Relaxed structures: Zn4Se3Te

A uniaxial stress strained Zn4Se3Te along [010]. Positive strain is tensile. Indices refer to the conventional cell of the ordered crystal (Cm). On the cubic axes of the simpler crystal in which Se and Te aren't told apart, [010] is of the type <110>. The atoms and the rest of the lattice relaxed, so that the only stress is the imposed one.

Zn4Se3Te (Cm), relaxed in PBE (VASP):
{"group": "Cm", "cell": {"a": 13.709, "b": 4.142, "c": 7.163, "beta": 100.11}, "sites": [["Se", "2a", 0.06, 0.5, 0.1824], ["Se", "2a", 0.0643, 0, 0.6936], ["Se", "2a", 0.3123, 0.5, 0.9363], ["Te", "2a", 0.3135, 0, 0.4379], ["Zn", "2a", 0.0099, 0.5, 0.5037], ["Zn", "2a", 0.244, 0.5, 0.2331], ["Zn", "2a", 0.2482, 0, 0.7626], ["Zn", "2a", 0.4978, 0.5, 0.0003]]}

Zn4Se3Te (Cm), +1% uniaxial strain along [010], relaxed in PBE (VASP):
{"group": "Cm", "cell": {"a": 13.695, "b": 4.184, "c": 7.136, "beta": 100.39}, "sites": [["Se", "2a", 0.1879, 0, 0.0642], ["Se", "2a", 0.4358, 0.5, 0.3069], ["Se", "2a", 0.4402, 0, 0.8183], ["Te", "2a", 0.1867, 0.5, 0.5626], ["Zn", "2a", 0.0021, 0, 0.9993], ["Zn", "2a", 0.2516, 0.5, 0.2366], ["Zn", "2a", 0.2557, 0, 0.7662], ["Zn", "2a", 0.4899, 0, 0.4959]]}

Zn4Se3Te (Cm), +2% uniaxial strain along [010], relaxed in PBE (VASP):
{"group": "Cm", "cell": {"a": 13.682, "b": 4.225, "c": 7.109, "beta": 100.67}, "sites": [["Se", "2a", 0.1882, 0, 0.0646], ["Se", "2a", 0.436, 0.5, 0.3075], ["Se", "2a", 0.4404, 0, 0.819], ["Te", "2a", 0.1869, 0.5, 0.563], ["Zn", "2a", 0.002, 0, 0.999], ["Zn", "2a", 0.2514, 0.5, 0.2358], ["Zn", "2a", 0.2555, 0, 0.7654], ["Zn", "2a", 0.4896, 0, 0.4957]]}

Zn4Se3Te (Cm), +3% uniaxial strain along [010], relaxed in PBE (VASP):
{"group": "Cm", "cell": {"a": 13.669, "b": 4.266, "c": 7.082, "beta": 100.96}, "sites": [["Se", "2a", 0.1884, 0, 0.0651], ["Se", "2a", 0.4361, 0.5, 0.3081], ["Se", "2a", 0.4405, 0, 0.8197], ["Te", "2a", 0.1871, 0.5, 0.5634], ["Zn", "2a", 0.0019, 0, 0.9988], ["Zn", "2a", 0.2513, 0.5, 0.235], ["Zn", "2a", 0.2553, 0, 0.7645], ["Zn", "2a", 0.4894, 0, 0.4954]]}

Zn4Se3Te (Cm), +3% uniaxial strain along [010], other dimensions held, relaxed in PBE (VASP):
{"group": "Cm", "cell": {"a": 13.709, "b": 4.266, "c": 7.163, "beta": 100.11}, "sites": [["Se", "2a", 0.1883, 0, 0.0651], ["Se", "2a", 0.4361, 0.5, 0.3078], ["Se", "2a", 0.4403, 0, 0.819], ["Te", "2a", 0.1872, 0.5, 0.5638], ["Zn", "2a", 0.0018, 0, 0.9986], ["Zn", "2a", 0.2514, 0.5, 0.2356], ["Zn", "2a", 0.2552, 0, 0.7648], ["Zn", "2a", 0.4897, 0, 0.4954]]}
